Relaxed structures: ZrNbCN

One point defect at a time was put into ZrNbCN: Zr vacancy; Nb vacancy; Zr-on-Nb antisite. The perfect cell has 28 atoms. Its lattice was held, and the atoms relaxed.

A neutral Zr vacancy in ZrNbCN (R3m), 28-atom cell, relaxed in r2SCAN (VASP):
{"group": "R3", "cell": {"a": 8.488, "c": 15.808}, "sites": [["C", "3a", 0, 0, 0.2168], ["C", "9b", 0.0466, 0.2358, 0.8845], ["C", "9b", 0.1396, 0.7158, 0.2194], ["N", "3a", 0, 0, 0.712], ["N", "9b", 0.0488, 0.2463, 0.3757], ["N", "9b", 0.1433, 0.7127, 0.7118], ["Nb", "3a", 0, 0, 0.9615], ["Nb", "9b", 0.0494, 0.2252, 0.6243], ["Nb", "9b", 0.1619, 0.7252, 0.9676], ["Zr", "9b", 0.0523, 0.2446, 0.1347], ["Zr", "9b", 0.1394, 0.7211, 0.4635]]}

A neutral Zr vacancy in ZrNbCN (R3m), 28-atom cell, relaxed in LDA (VASP):
{"group": "R3", "cell": {"a": 8.389, "c": 15.585}, "sites": [["C", "3a", 0, 0, 0.2169], ["C", "9b", 0.0472, 0.2366, 0.8846], ["C", "9b", 0.1404, 0.7159, 0.2195], ["N", "3a", 0, 0, 0.7117], ["N", "9b", 0.049, 0.2452, 0.3756], ["N", "9b", 0.1436, 0.7138, 0.7112], ["Nb", "3a", 0, 0, 0.9624], ["Nb", "9b", 0.0499, 0.228, 0.6256], ["Nb", "9b", 0.1583, 0.7227, 0.9675], ["Zr", "9b", 0.052, 0.2443, 0.1336], ["Zr", "9b", 0.1401, 0.7201, 0.4634]]}

A neutral Nb vacancy in ZrNbCN (R3m), 28-atom cell, relaxed in r2SCAN (VASP):
{"group": "R3", "cell": {"a": 8.488, "c": 15.808}, "sites": [["C", "3a", 0, 0, 0.5035], ["C", "9b", 0.0512, 0.2499, 0.1695], ["C", "9b", 0.144, 0.7155, 0.5034], ["N", "3a", 0, 0, 0.9981], ["N", "9b", 0.0468, 0.2382, 0.6646], ["N", "9b", 0.1319, 0.7193, 0.0001], ["Nb", "9b", 0.049, 0.2484, 0.9153], ["Nb", "9b", 0.1396, 0.7181, 0.2458], ["Zr", "3a", 0, 0, 0.7528], ["Zr", "9b", 0.0525, 0.2335, 0.4113], ["Zr", "9b", 0.15, 0.7164, 0.7559]]}

A neutral Nb vacancy in ZrNbCN (R3m), 28-atom cell, relaxed in LDA (VASP):
{"group": "R3", "cell": {"a": 8.389, "c": 15.585}, "sites": [["C", "3a", 0, 0, 0.5035], ["C", "9b", 0.0512, 0.249, 0.1699], ["C", "9b", 0.1438, 0.7155, 0.5034], ["N", "3a", 0, 0, 0.9974], ["N", "9b", 0.0476, 0.2382, 0.6643], ["N", "9b", 0.1326, 0.7188, 0.9995], ["Nb", "9b", 0.0494, 0.2465, 0.9159], ["Nb", "9b", 0.1403, 0.7176, 0.2469], ["Zr", "3a", 0, 0, 0.7518], ["Zr", "9b", 0.0519, 0.2337, 0.4114], ["Zr", "9b", 0.15, 0.7171, 0.7551]]}

A neutral Zr-on-Nb antisite in ZrNbCN (R3m), 28-atom cell, relaxed in r2SCAN (VASP):
{"group": "R3", "cell": {"a": 8.488, "c": 15.808}, "sites": [["C", "3a", 0, 0, 0.5015], ["C", "9b", 0.0483, 0.2413, 0.1695], ["C", "9b", 0.1427, 0.7136, 0.5029], ["N", "3a", 0, 0, 0.9985], ["N", "9b", 0.0477, 0.2382, 0.6647], ["N", "9b", 0.1417, 0.717, 0.9982], ["Nb", "9b", 0.0448, 0.234, 0.913], ["Nb", "9b", 0.1458, 0.712, 0.2466], ["Zr", "3a", 0, 0, 0.2516], ["Zr", "3a", 0, 0, 0.7517], ["Zr", "9b", 0.0503, 0.2393, 0.4188], ["Zr", "9b", 0.1417, 0.7139, 0.7519]]}

A neutral Zr-on-Nb antisite in ZrNbCN (R3m), 28-atom cell, relaxed in LDA (VASP):
{"group": "R3", "cell": {"a": 8.389, "c": 15.585}, "sites": [["C", "3a", 0, 0, 0.5022], ["C", "9b", 0.0486, 0.2419, 0.1695], ["C", "9b", 0.1428, 0.7138, 0.5031], ["N", "3a", 0, 0, 0.9978], ["N", "9b", 0.0476, 0.2381, 0.6643], ["N", "9b", 0.141, 0.7169, 0.9979], ["Nb", "9b", 0.0454, 0.2355, 0.914], ["Nb", "9b", 0.1445, 0.7124, 0.2476], ["Zr", "3a", 0, 0, 0.2515], ["Zr", "3a", 0, 0, 0.7512], ["Zr", "9b", 0.0499, 0.2391, 0.4179], ["Zr", "9b", 0.1424, 0.7143, 0.7514]]}
